Relaxed structures: Ir3Co4Pt

The amount of Zn in Ir3Co4Pt was varied, by putting it in place of one Ir atom (site 2 of 3) in cells of 32 and 16 atoms. In each cell the atoms and the lattice relaxed.

Ir3Co4Pt (P4mm), spin-polarized, relaxed in PBEsol:
{"group": "P4mm", "cell": {"a": 2.643, "c": 14.216}, "sites": [["Co", "1a", 0, 0, 0.2449], ["Co", "1b", 0.5, 0.5, 0.1355], ["Co", "1b", 0.5, 0.5, 0.3563], ["Co", "1b", 0.5, 0.5, 0.8864], ["Ir", "1a", 0, 0, 0.011], ["Ir", "1a", 0, 0, 0.4785], ["Ir", "1a", 0, 0, 0.7655], ["Pt", "1b", 0.5, 0.5, 0.6219]]}

Zn substituting for Ir (site 2 of 3) in Ir3Co4Pt (P4mm), 8.33% Zn, spin-polarized, relaxed in PBEsol:
{"group": "I4mm", "cell": {"a": 5.279, "c": 28.421}, "sites": [["Co", "2a", 0, 0, 0.1248], ["Co", "2a", 0, 0, 0.6215], ["Co", "4b", 0, 0.5, 0.1229], ["Co", "8c", 0.2413, 0.2413, 0.6775], ["Co", "8c", 0.2457, 0.2457, 0.068], ["Co", "8c", 0.2486, 0.2486, 0.4433], ["Ir", "2a", 0, 0, 0.0052], ["Ir", "2a", 0, 0, 0.3821], ["Ir", "2a", 0, 0, 0.5062], ["Ir", "2a", 0, 0, 0.7392], ["Ir", "2a", 0, 0, 0.8839], ["Ir", "4b", 0, 0.5, 0.0058], ["Ir", "4b", 0, 0.5, 0.2393], ["Ir", "4b", 0, 0.5, 0.3824], ["Pt", "8c", 0.2499, 0.2499, 0.3106], ["Zn", "2a", 0, 0, 0.2384]]}

Zn substituting for Ir (site 2 of 3) in Ir3Co4Pt (P4mm), 8.33% Zn, spin-polarized, relaxed in r2SCAN (doubtful):
{"group": "I4mm", "cell": {"a": 5.47, "c": 27.427}, "sites": [["Co", "2a", 0, 0, 0.1219], ["Co", "2a", 0, 0, 0.6233], ["Co", "4b", 0, 0.5, 0.1232], ["Co", "8c", 0.2481, 0.2481, 0.571], ["Co", "8c", 0.2494, 0.2494, 0.1755], ["Co", "8c", 0.2495, 0.2495, 0.4441], ["Ir", "2a", 0, 0, 0.0085], ["Ir", "2a", 0, 0, 0.3813], ["Ir", "2a", 0, 0, 0.5078], ["Ir", "2a", 0, 0, 0.736], ["Ir", "2a", 0, 0, 0.884], ["Ir", "4b", 0, 0.5, 0.0081], ["Ir", "4b", 0, 0.5, 0.236], ["Ir", "4b", 0, 0.5, 0.3816], ["Pt", "8c", 0.2494, 0.2494, 0.8091], ["Zn", "2a", 0, 0, 0.2402]]}

Zn substituting for Ir (site 2 of 3) in Ir3Co4Pt (P4mm), 16.7% Zn, spin-polarized, relaxed in PBEsol:
16
Lattice="-2.6345 2.6345 0 -2.6345 -2.6345 0 2.6345 0 14.24" pbc="T T T"
Ir -2.635 0 0.153
Ir 0 0 0.171
Co -1.317 -1.317 1.932
Co -1.317 1.317 1.932
Co -2.635 0 3.489
Co 0 0 3.532
Co -1.317 -1.317 5.052
Co -1.317 1.317 5.052
Ir -2.635 0 6.774
Zn 0 0 6.856
Pt -1.317 -1.317 8.851
Pt -1.317 1.317 8.851
Ir -2.635 0 10.879
Ir 0 0 10.912
Co -1.317 -1.317 12.622
Co -1.317 1.317 12.622

Zn substituting for Ir (site 2 of 3) in Ir3Co4Pt (P4mm), 16.7% Zn, spin-polarized, relaxed in r2SCAN (doubtful):
16
Lattice="-2.7389 2.7389 0 -2.7389 -2.7389 0 2.7389 0 13.6637" pbc="T T T"
Ir -2.739 0 0.229
Ir 0 0 0.215
Co -1.369 -1.369 1.942
Co -1.369 1.369 1.942
Co -2.739 0 3.379
Co 0 0 3.379
Co -1.369 -1.369 4.789
Co -1.369 1.369 4.789
Ir -2.739 0 6.389
Zn 0 0 6.571
Pt -1.369 -1.369 8.439
Pt -1.369 1.369 8.439
Ir -2.739 0 10.423
Ir 0 0 10.457
Co -1.369 -1.369 12.132
Co -1.369 1.369 12.132
